Computed properties of InAu2SnBi (C2/m)

The starting structure is a calculated one from the Alexandria database (agm004992510).

We optimised the atoms and lattice with plane-wave r2SCAN in our DFT code, keeping the symmetry. For comparison we relaxed it with PBEsol (our DFT code), the machine-learned potential MACE-MPA-0 and the hybrid HISS (our DFT code).

Computing times, on virtual CPUs of a shared AMD EPYC server
Method | k-points | One run
r2SCAN (our DFT code) | 7×7×7 | 1.9 min on 2 CPUs
r2SCAN (VASP) | 7×7×7 | not given
PBEsol (our DFT code) | 7×7×7 | 1.8 min on 1 CPU
r2SCAN+SOC (our DFT code) | 7×7×7 | 3.5 min on 6 CPUs
TM (VASP) | 7×7×7 | not given
HISS (our DFT code) | 7×7×7 | 74 s on 16 CPUs
HSE06 (our DFT code) | 7×7×7 | 69 s on 16 CPUs
MACE-MPA-0 | n/a | under 1 s on 1 CPU
One run is the wall time to compute the 10-atom cell from scratch, at fixed geometry with those k-points, plus any analysis of its bands, orbitals and charges, which differs between methods.

HISS tends to make a metal's bands too wide and its moments too large, so a GGA is often nearer to measurement. HISS is a doubly range-separated hybrid on PBE, with exact exchange only at middle range. The density of states is a broadened average over interpolated bands, and can be 20% or more from the value at the Fermi level itself.

The crystal is monoclinic (C2/m). Its primitive cell in POSCAR format:
InAu2SnBi
1.0
0 -4.4813 0
-6.9374 2.2406 -0.1193
-0.42 2.2406 -8.1518
In Sn Au Bi
2 2 4 2
Direct
0.8724 0.7922 0.9525
0.1276 0.2078 0.0475
0.7379 0.116 0.3598
0.2621 0.884 0.6402
0.9087 0.1103 0.7071
0.0913 0.8897 0.2929
0.7795 0.4279 0.1311
0.2205 0.5721 0.8689
0.5372 0.3946 0.6797
0.4628 0.6054 0.3203

At 0 K, PBEsol finds almost no stiffness against one strain.

Property | r2SCAN | PBEsol | MACE-MPA-0 | HISS
Formation energy (eV/atom) | −0.098 | −0.125 | −0.137 | n/a
Volume per atom (Å³) | 25.32 | 24.62 | 26.12 | 24.97
Bulk modulus (GPa) | n/a | n/a | 51 | n/a
Density of states at E_F (states/eV per atom) | 0.38 | 0.39 | n/a | 0.31
Highest phonon at Γ (cm⁻¹) | n/a | 163 | 139 | n/a

It has no band gap in r2SCAN. It has none in HISS or HSE06 either.